Relaxed structures: Au

In pure Au, every Au atom was replaced by Nb, Ag or Ta. Each began in the structure of Au, and the atoms and the lattice relaxed within its symmetry.

Ag (Im-3m), unstable to distortion according to a learned potential, relaxed in SCAN (VASP):
{"group": "Im-3m", "cell": {"a": 3.246}, "sites": [["Ag", "2a", 0, 0, 0]]}

Ag (Im-3m), unstable to distortion according to a learned potential, relaxed in PW91 (SIESTA):
{"group": "Im-3m", "cell": {"a": 3.288}, "sites": [["Ag", "2a", 0, 0, 0]]}
